Relaxed structures: MgLa2YCo

One point defect at a time was put into MgLa2YCo: Y vacancy; Co-on-La antisite. The perfect cell has 30 atoms. Its lattice was held, and the atoms relaxed.

MgLa2YCo (P4/mmm), relaxed in r2SCAN:
{"group": "P4/mmm", "cell": {"a": 5.199, "c": 5.58}, "sites": [["Co", "1b", 0, 0, 0.5], ["La", "2e", 0, 0.5, 0.5], ["Mg", "1c", 0.5, 0.5, 0], ["Y", "1a", 0, 0, 0]]}

MgLa2YCo (P4/mmm), relaxed in PBEsol:
{"group": "P4/mmm", "cell": {"a": 5.157, "c": 5.437}, "sites": [["Co", "1b", 0, 0, 0.5], ["La", "2e", 0, 0.5, 0.5], ["Mg", "1c", 0.5, 0.5, 0], ["Y", "1a", 0, 0, 0]]}

A neutral Y vacancy in MgLa2YCo (P4/mmm), 30-atom cell, relaxed in r2SCAN:
{"group": "C2/m", "cell": {"a": 15.253, "b": 10.398, "c": 12.311, "beta": 112.04}, "sites": [["Co", "4i", 0.0779, 0, 0.8239], ["Co", "4i", 0.0842, 0.5, 0.8355], ["Co", "4i", 0.2478, 0, 0.4967], ["La", "4f", 0.25, 0.25, 0.5], ["La", "4i", 0.0849, 0.5, 0.3303], ["La", "4i", 0.0899, 0, 0.3104], ["La", "4i", 0.2465, 0, 0.0074], ["La", "8j", 0.0821, 0.2481, 0.8385], ["Mg", "4h", 0, 0.2532, 0.5], ["Mg", "8j", 0.183, 0.2713, 0.1756], ["Y", "2b", 0, 0.5, 0], ["Y", "4i", 0.1469, 0, 0.6503], ["Y", "4i", 0.1527, 0.5, 0.6539]]}

A neutral Y vacancy in MgLa2YCo (P4/mmm), 30-atom cell, relaxed in PBEsol:
{"group": "C2/m", "cell": {"a": 14.988, "b": 10.314, "c": 12.036, "beta": 111.14}, "sites": [["Co", "4i", 0.0798, 0, 0.8337], ["Co", "4i", 0.084, 0.5, 0.8354], ["Co", "4i", 0.2493, 0, 0.5003], ["La", "4f", 0.25, 0.25, 0.5], ["La", "4i", 0.0854, 0.5, 0.3306], ["La", "4i", 0.0904, 0, 0.3147], ["La", "4i", 0.245, 0, 0.0071], ["La", "8j", 0.0802, 0.2479, 0.8396], ["Mg", "4h", 0, 0.2503, 0.5], ["Mg", "8j", 0.1816, 0.2677, 0.1747], ["Y", "2b", 0, 0.5, 0], ["Y", "4i", 0.1487, 0, 0.6559], ["Y", "4i", 0.1537, 0.5, 0.6552]]}

A neutral Co-on-La antisite in MgLa2YCo (P4/mmm), 30-atom cell, spin-polarized, relaxed in r2SCAN:
{"group": "C2/m", "cell": {"a": 15.253, "b": 10.398, "c": 12.311, "beta": 112.04}, "sites": [["Co", "2d", 0, 0.5, 0.5], ["Co", "4h", 0, 0.2691, 0.5], ["Co", "8j", 0.1596, 0.2515, 0.1637], ["La", "2c", 0, 0, 0.5], ["La", "4g", 0, 0.2588, 0], ["La", "4i", 0.1561, 0, 0.1617], ["La", "4i", 0.1831, 0.5, 0.1724], ["La", "8j", 0.1643, 0.2798, 0.6581], ["Mg", "4i", 0.0808, 0, 0.8282], ["Mg", "4i", 0.0959, 0.5, 0.8471], ["Mg", "4i", 0.2318, 0, 0.4938], ["Y", "4e", 0.25, 0.25, 0], ["Y", "8j", 0.0784, 0.2927, 0.3366]]}

A neutral Co-on-La antisite in MgLa2YCo (P4/mmm), 30-atom cell, spin-polarized, relaxed in PBEsol:
{"group": "C2/m", "cell": {"a": 14.988, "b": 10.314, "c": 12.036, "beta": 111.14}, "sites": [["Co", "2d", 0, 0.5, 0.5], ["Co", "4h", 0, 0.2684, 0.5], ["Co", "8j", 0.1603, 0.2521, 0.1651], ["La", "2c", 0, 0, 0.5], ["La", "4g", 0, 0.2602, 0], ["La", "4i", 0.1545, 0, 0.1607], ["La", "4i", 0.1865, 0.5, 0.1748], ["La", "8j", 0.1649, 0.2869, 0.6591], ["Mg", "4i", 0.0796, 0, 0.8279], ["Mg", "4i", 0.0951, 0.5, 0.8485], ["Mg", "4i", 0.2304, 0, 0.4941], ["Y", "4e", 0.25, 0.25, 0], ["Y", "8j", 0.0784, 0.2968, 0.3378]]}
